Relaxed structures: Ga4AsBi3

In Ga4AsBi3, a fraction x of the Ga atoms was replaced by B. Every composition used one cell of 8 atoms with 4 of these sites, and the atoms and the lattice relaxed.

Ga4AsBi3 (I-42m), relaxed in vdW-DF3-opt2 (Quantum ESPRESSO):
{"group": "I-42m", "cell": {"a": 6.213, "c": 12.399}, "sites": [["As", "2b", 0, 0, 0.5], ["Bi", "2a", 0, 0, 0], ["Bi", "4d", 0, 0.5, 0.25], ["Ga", "8i", 0.2319, 0.2319, 0.6187]]}

Ga3BAsBi3 (Cm), relaxed in PBEsol (our DFT code):
{"group": "Cm", "cell": {"a": 8.389, "b": 8.46, "c": 7.192, "beta": 125.01}, "sites": [["As", "2a", 0.4838, 0, 0.0228], ["B", "2a", 0.3893, 0, 0.2346], ["Bi", "2a", 0.0349, 0, 0.0126], ["Bi", "4b", 0.4908, 0.2233, 0.4804], ["Ga", "2a", 0.3518, 0.5, 0.2393], ["Ga", "4b", 0.3793, 0.2293, 0.7649]]}

Ga3BAsBi3 (Cm), relaxed in HSE06 (our DFT code):
{"group": "Cm", "cell": {"a": 8.413, "b": 8.473, "c": 7.21, "beta": 124.97}, "sites": [["As", "2a", 0.0163, 0.5, 0.9778], ["B", "2a", 0.112, 0.5, 0.7653], ["Bi", "2a", 0.4653, 0.5, 0.987], ["Bi", "4b", 0.0086, 0.2765, 0.5193], ["Ga", "2a", 0.1478, 0, 0.7596], ["Ga", "4b", 0.1207, 0.2698, 0.2359]]}

Ga2B2AsBi3 (C2), relaxed in PBEsol (our DFT code):
{"group": "C2", "cell": {"a": 12.428, "b": 5.798, "c": 5.748, "beta": 116.3}, "sites": [["As", "2b", 0, 0.4479, 0.5], ["B", "4c", 0.1165, 0.2696, 0.3909], ["Bi", "2a", 0, 0.0509, 0], ["Bi", "4c", 0.2499, 0.5038, 0.2978], ["Ga", "4c", 0.1179, 0.7272, 0.8484]]}

Ga2B2AsBi3 (C2), relaxed in vdW-DF3-opt2 (Quantum ESPRESSO):
{"group": "C2", "cell": {"a": 12.525, "b": 5.845, "c": 5.798, "beta": 116.31}, "sites": [["As", "2b", 0, 0.4486, 0.5], ["B", "4c", 0.1164, 0.2694, 0.391], ["Bi", "2a", 0, 0.0506, 0], ["Bi", "4c", 0.25, 0.5033, 0.2981], ["Ga", "4c", 0.1185, 0.7276, 0.8499]]}

Ga2B2AsBi3 (C2), relaxed in HSE06 (our DFT code):
{"group": "C2", "cell": {"a": 12.461, "b": 5.8, "c": 5.758, "beta": 116.29}, "sites": [["As", "2b", 0, 0.4489, 0.5], ["B", "4c", 0.1168, 0.2688, 0.3902], ["Bi", "2a", 0, 0.0507, 0], ["Bi", "4c", 0.25, 0.0036, 0.7024], ["Ga", "4c", 0.1184, 0.7278, 0.8497]]}

Ga2B2AsBi3 (C2), relaxed in LDA (CP2K):
{"group": "C2", "cell": {"a": 12.332, "b": 5.731, "c": 5.687, "beta": 116.25}, "sites": [["As", "2b", 0, 0.4493, 0.5], ["B", "4c", 0.1171, 0.2686, 0.3905], ["Bi", "2a", 0, 0.0495, 0], ["Bi", "4c", 0.2499, 0.5035, 0.2959], ["Ga", "4c", 0.1183, 0.7284, 0.8499]]}

GaB3AsBi3 (Cm), relaxed in PBEsol (our DFT code):
{"group": "Cm", "cell": {"a": 7.824, "b": 7.773, "c": 6.655, "beta": 124.93}, "sites": [["As", "2a", 0.4664, 0, 0.9809], ["B", "2a", 0.3895, 0, 0.2326], ["B", "4b", 0.3812, 0.2266, 0.765], ["Bi", "2a", 0.0181, 0, 0.9907], ["Bi", "4b", 0.0108, 0.2707, 0.5161], ["Ga", "2a", 0.342, 0.5, 0.2337]]}

GaB3AsBi3 (Cm), relaxed in HSE06 (our DFT code):
{"group": "Cm", "cell": {"a": 7.828, "b": 7.78, "c": 6.664, "beta": 124.94}, "sites": [["As", "2a", 0.4672, 0, 0.9815], ["B", "2a", 0.3891, 0, 0.2333], ["B", "4b", 0.3808, 0.2274, 0.7643], ["Bi", "2a", 0.0181, 0, 0.9907], ["Bi", "4b", 0.0104, 0.2705, 0.5158], ["Ga", "2a", 0.3432, 0.5, 0.2342]]}

B4AsBi3 (I-42m), relaxed in PBEsol (our DFT code):
{"group": "I-42m", "cell": {"a": 5.28, "c": 10.531}, "sites": [["As", "2b", 0, 0, 0.5], ["B", "8i", 0.226, 0.226, 0.6168], ["Bi", "2a", 0, 0, 0], ["Bi", "4d", 0, 0.5, 0.25]]}

B4AsBi3 (I-42m), relaxed in vdW-DF3-opt2 (Quantum ESPRESSO):
{"group": "I-42m", "cell": {"a": 5.319, "c": 10.606}, "sites": [["As", "2b", 0, 0, 0.5], ["B", "8i", 0.2262, 0.2262, 0.617], ["Bi", "2a", 0, 0, 0], ["Bi", "4d", 0, 0.5, 0.25]]}

B4AsBi3 (I-42m), relaxed in HSE06 (our DFT code):
{"group": "I-42m", "cell": {"a": 5.279, "c": 10.528}, "sites": [["As", "2b", 0, 0, 0.5], ["B", "8i", 0.2267, 0.2267, 0.6171], ["Bi", "2a", 0, 0, 0], ["Bi", "4d", 0, 0.5, 0.25]]}

B4AsBi3 (I-42m), relaxed in LDA (CP2K):
{"group": "I-42m", "cell": {"a": 5.232, "c": 10.435}, "sites": [["As", "2b", 0, 0, 0.5], ["B", "8i", 0.2271, 0.2271, 0.6174], ["Bi", "2a", 0, 0, 0], ["Bi", "4d", 0, 0.5, 0.25]]}
